Relaxed structures: AgIn2Au

In AgIn2Au, every In atom was replaced by Al, Pd, Sb or Bi. Each began in the structure of AgIn2Au, and the atoms and the lattice relaxed within its symmetry.

AgBi2Au (Cmmm), held on the lattice of AgIn2Au, relaxed in LDA (VASP):
{"group": "Cmmm", "cell": {"a": 3.0, "b": 5.714, "c": 9.352}, "sites": [["Ag", "2d", 0, 0, 0.5], ["Au", "2a", 0, 0, 0], ["Bi", "4l", 0, 0.5, 0.251]]}
